Crystal record: AgNi (P3m1)

AgNi was built from AgCu (P3m1; itself made from Cu by substitution) by replacing Cu by Ni.

Method
Structure relaxed by PBEsol in the program VASP. Also run on that structure: r2SCAN (VASP). Relaxed separately: the machine-learned potential MACE-MPA-0.

Computing times, on virtual CPUs of a shared AMD EPYC server
Method | k-points | One run
PBEsol (VASP) | 16×16×5 | 3.5 min on 1 CPU
r2SCAN (VASP) | 16×16×5 | 10 min on 4 CPUs
MACE-MPA-0 | n/a | under 1 s on 1 CPU
One run is the wall time to compute the 4-atom cell from scratch, at fixed geometry with those k-points, plus any analysis of its bands, orbitals and charges, which differs between methods.

The Fermi velocity is from interpolated bands, which at times puts it 10 to 20% too low. The density of states is a broadened average over interpolated bands, and can be 20% or more from the value at the Fermi level itself. Bulk AgNi was computed with parallel spins. At its relaxed geometry under PBEsol, the lower of two antiparallel starts ends within 15 meV per magnetic atom, so the true order is left open.

Structure
data_AgNi
_symmetry_space_group_name_H-M 'P3m1'
_symmetry_Int_Tables_number 156
_cell_length_a 2.701
_cell_length_b 2.701
_cell_length_c 8.647
_cell_angle_alpha 90
_cell_angle_beta 90
_cell_angle_gamma 120
loop_
_atom_site_label
_atom_site_fract_x
_atom_site_fract_y
_atom_site_fract_z
Ni1 0 0 0.9791
Ni2 0.6667 0.3333 0.7709
Ag1 0.3333 0.6667 0.2324
Ag2 0 0 0.5176

Stability
At 0 K, MACE-MPA-0 finds no imaginary vibration in a supercell of 64 atoms. In PBEsol it is unstable against its elements.

Properties
Property | Method and value
Formation energy (eV/atom) | PBEsol gives 0.211, MACE-MPA-0 gives 0.223
Spin moment per atom (μB) | PBEsol gives 0.26, r2SCAN gives 0.31
Volume per atom (Å³) | PBEsol gives 13.66, MACE-MPA-0 gives 14.59
Bulk modulus (GPa) | MACE-MPA-0 gives 115
Density of states at E_F (states/eV per atom) | PBEsol gives 1.12, r2SCAN gives 0.73
Mean Fermi velocity (10⁵ m/s) | PBEsol gives 2.5, r2SCAN gives 3.9

It has no band gap in PBEsol, and the states at the Fermi level are mainly Ni d.